Relaxed structures: Mg5ZnS6

One point defect at a time was put into Mg5ZnS6: S vacancy (site 2 of 4); Mg vacancy (site 2 of 3); Mg vacancy (site 3 of 3). The perfect cell has 24 atoms. Its lattice was held, and the atoms relaxed.

A neutral S vacancy (site 2 of 4) in Mg5ZnS6 (Cmmm), 24-atom cell, relaxed in PBEsol (VASP):
23
Lattice="5.1554 0 -5.1548 -5.1554 0 -5.1548 -2.5777 7.7236 0" pbc="T T T"
Zn 1.477 0 -7.735
S -2.486 2.531 -7.735
Mg 0.059 2.7 -7.735
Mg -2.527 5.05 -7.735
S 0.031 5.236 -7.735
S -5.058 7.714 -5.366
S 0.081 2.549 -5.19
Mg 2.659 2.539 -5.168
Mg -5.076 5.172 -5.152
S -2.499 5.167 -5.186
Mg 0.079 5.172 -5.163
S -5.074 2.549 -5.125
Mg -2.496 2.539 -5.147
S 2.656 5.167 -5.129
Mg -2.532 7.719 -5.07
S 0.098 7.714 -4.949
Mg 0.034 2.54 -2.58
S -2.54 2.575 -2.58
S 0.083 5.112 -2.58
Mg -2.543 5.156 -2.58
S -2.623 7.716 -2.58
Zn -0.281 7.712 -2.58
Mg -2.532 7.719 -0.09

A neutral Mg vacancy (site 2 of 3) in Mg5ZnS6 (Cmmm), 24-atom cell, spin-polarized, relaxed in PBEsol (VASP):
23
Lattice="5.1554 0 -5.1548 -5.1554 0 -5.1548 -2.5777 7.7236 0" pbc="T T T"
S -2.578 2.509 -7.763
Zn -2.58 0.067 -7.667
Mg 0 2.576 -7.733
Mg -2.578 5.104 -7.695
S 0 5.219 -7.728
S -2.576 7.714 -7.739
Mg -5.125 0.029 -5.155
Mg -0.029 0.027 -5.155
S -5.182 2.579 -5.155
S 0.027 2.579 -5.155
Mg 2.578 2.566 -5.155
Mg -5.121 5.122 -5.155
Mg -0.034 5.122 -5.155
S -2.573 5.197 -5.155
S 2.57 5.163 -5.155
S -5.159 7.663 -5.155
S 0.008 7.698 -5.155
Zn -2.58 0.067 -2.642
Mg 0 2.576 -2.576
Mg -2.578 5.104 -2.614
S 0 5.219 -2.581
S -2.576 7.714 -2.571
S -2.578 2.509 -2.547

A neutral Mg vacancy (site 3 of 3) in Mg5ZnS6 (Cmmm), 24-atom cell, spin-polarized, relaxed in PBEsol (VASP):
23
Lattice="5.1554 0 -5.1548 -5.1554 0 -5.1548 -2.5777 7.7236 0" pbc="T T T"
Mg -0.003 0.034 -10.286
Zn -2.553 0.094 -7.732
Zn 2.357 0.084 -7.732
S -2.565 2.575 -7.732
Mg -2.574 5.102 -7.732
S 0.006 5.46 -7.732
S -2.675 7.607 -7.732
Mg -0.003 0.034 -5.178
S -5.137 2.574 -5.164
Mg -2.559 2.563 -5.166
Mg 0.002 5.104 -5.171
S 2.579 5.135 -5.183
S -5.152 7.706 -5.212
S 0.018 2.574 -5.145
Mg 2.596 2.563 -5.143
Mg -5.154 5.104 -5.139
S -2.576 5.135 -5.126
S 0.003 7.706 -5.098
S -2.526 2.418 -2.577
Mg 0.03 2.557 -2.577
Mg -2.596 5.136 -2.577
S -0.024 5.143 -2.577
S -2.426 7.707 -2.577
